Crystal record: Bi3AsSe3 (P21/m)

The starting structure is a calculated one from the Alexandria database (agm005898644).

We optimised the atoms and lattice with plane-wave r2SCAN in our DFT code, keeping the symmetry. For comparison we relaxed it with the hybrid HSE06 (our DFT code), PBEsol (our DFT code) and the machine-learned potential MACE-MPA-0+D3(BJ).

Computing times, on virtual CPUs of a shared AMD EPYC server
Method | k-points | One run
r2SCAN (our DFT code) | 4×7×3 | 1.7 min on 2 CPUs
r2SCAN (VASP) | 4×7×3 | not given
PBEsol (our DFT code) | 4×7×3 | 1.9 min on 1 CPU
r2SCAN+D4 (our DFT code) | 4×7×3 | 77 s on 4 CPUs
HSE06 (our DFT code) | 4×7×3 | 98 s on 8 CPUs
HSE12s (VASP) | 2×4×1 | not given
MACE-MPA-0+D3(BJ) | n/a | under 1 s on 1 CPU
One run is the wall time to compute the 14-atom cell from scratch, at fixed geometry with those k-points, plus any analysis of its bands, orbitals and charges, which differs between methods.

Spin-orbit coupling is left out of the properties listed below, though the crystal holds Bi.

The crystal is monoclinic (P21/m). Its primitive cell in POSCAR format:
Bi3AsSe3
1.0
8.564 0 -0.4522
0 4.2096 0
-1.309 0 12.0834
As Se Bi
2 6 6
Direct
0.1742 0.75 0.6489
0.8258 0.25 0.3511
0.0272 0.75 0.1312
0.9728 0.25 0.8688
0.5404 0.75 0.1257
0.4596 0.25 0.8743
0.6762 0.75 0.6218
0.3238 0.25 0.3782
0.0989 0.75 0.353
0.9011 0.25 0.647
0.2256 0.75 0.8848
0.7744 0.25 0.1152
0.6031 0.75 0.3534
0.3969 0.25 0.6466

Property | r2SCAN | HSE06 | PBEsol | MACE-MPA-0+D3(BJ)
Band gap (eV) | 0.74 | 0.90 | n/a | n/a
Formation energy (eV/atom) | −0.268 | −0.239 | −0.225 | −0.268
Volume per atom (Å³) | 30.94 | 31.01 | 28.81 | 29.08
Bulk modulus (GPa) | n/a | n/a | 38 | 41
Harmonic-mean electron mass (m_e) | 0.245 | n/a | n/a | n/a
Harmonic-mean hole mass (m_e) | 0.27 | n/a | n/a | n/a

In r2SCAN the gap is nearly direct; the valence edge is mainly Se p and As p; the conduction edge is mainly Bi p.

At 0 K, PBEsol finds a vibration that is very soft or unstable.